Relaxed structures: CuInAl

The amount of Zn in CuInAl was varied, by putting it in place of one Al atom in cells of 24 and 12 atoms. In each cell the atoms and the lattice relaxed.

CuInAl (Ima2), relaxed in PBEsol (VASP):
{"group": "Ima2", "cell": {"a": 5.031, "b": 6.372, "c": 6.306}, "sites": [["Al", "4b", 0.25, 0.6708, 0.4162], ["Cu", "4a", 0, 0, 0.2371], ["In", "4b", 0.25, 0.1519, 0.5968]]}

Zn substituting for Al in CuInAl (Ima2), 12.5% Zn, relaxed in r2SCAN (VASP):
24
Lattice="-5.0864 -0.0152 6.2549 -5.0864 0.0152 -6.2549 -5.0864 -6.4038 0.0157" pbc="T T T"
In -8.877 -4.163 -5.635
Cu -5.085 0.012 -4.792
In -8.939 -5.441 -2.477
In -6.358 -0.972 -2.515
Cu -10.171 -3.17 -1.677
Cu -7.634 -3.208 -1.66
Cu -5.082 -3.208 -1.66
Zn -11.444 -5.238 -0.478
Al -6.358 -5.247 -0.485
Al -8.901 -1.138 -0.518
Al -3.815 -1.138 -0.518
In -8.925 -4.178 0.62
In -11.444 -2.246 0.613
In -6.358 -2.235 0.607
Cu -7.633 -0.02 1.484
Cu -5.083 -0.02 1.484
Cu -2.544 -0.003 1.463
Al -11.444 -4.372 2.632
Al -6.358 -4.325 2.602
Al -8.896 -2.078 2.603
Al -3.82 -2.078 2.603
In -8.863 -5.456 3.777
In -6.358 -0.949 3.76
Cu -7.631 -3.185 4.578

Zn substituting for Al in CuInAl (Ima2), 12.5% Zn, relaxed in PBEsol (VASP):
24
Lattice="-5.0657 -0.0144 6.2517 -5.0657 0.0144 -6.2517 -5.0657 -6.3678 0.015" pbc="T T T"
In -8.837 -4.152 -5.642
Cu -10.13 -6.356 -4.761
In -8.897 -5.4 -2.486
In -6.332 -0.962 -2.509
Cu -10.129 -3.153 -1.662
Cu -7.6 -3.188 -1.645
Cu -5.064 -3.188 -1.645
Zn -11.398 -5.239 -0.493
Al -6.332 -5.249 -0.495
Al -8.862 -1.104 -0.521
Al -3.802 -1.104 -0.521
In -8.893 -4.166 0.61
In -11.398 -2.224 0.604
In -6.332 -2.22 0.605
Cu -7.6 -6.37 1.491
Cu -7.6 -0.019 1.494
Cu -5.064 -0.019 1.494
Al -11.398 -4.313 2.615
Al -6.332 -4.28 2.604
Al -8.865 -2.092 2.597
Al -3.8 -2.092 2.597
In -6.332 -0.954 3.746
In -8.833 -5.415 3.766
Cu -7.601 -3.167 4.59

Zn substituting for Al in CuInAl (Ima2), 25% Zn, relaxed in r2SCAN (VASP):
12
Lattice="5.1932 0 0 0 0.0121 -6.0316 0 6.5035 -0.0112" pbc="T T T"
In 1.298 2.281 -5.406
In 3.895 4.217 -5.418
Cu 0 6.497 -4.664
Cu 2.597 6.497 -4.664
Al 3.895 1.991 -3.525
Al 1.298 4.514 -3.542
In 3.895 5.567 -2.366
In 1.298 0.961 -2.342
Cu 0.003 3.269 -1.69
Cu 2.593 3.269 -1.69
Zn 3.895 1.309 -0.458
Al 1.298 5.224 -0.503

Zn substituting for Al in CuInAl (Ima2), 25% Zn, relaxed in PBEsol (VASP):
12
Lattice="5.1052 0 0 0 0.0646 -6.2166 0 6.3496 -0.0684" pbc="T T T"
In 1.276 2.234 -5.662
In 3.829 4.188 -5.673
Cu 0.003 6.383 -4.803
Cu 2.55 6.383 -4.803
Al 3.829 2.099 -3.665
Al 1.276 4.308 -3.687
In 1.276 0.981 -2.482
In 3.829 5.429 -2.545
Cu 0.003 3.212 -1.704
Cu 2.549 3.212 -1.704
Al 1.276 5.24 -0.576
Zn 3.829 1.166 -0.476
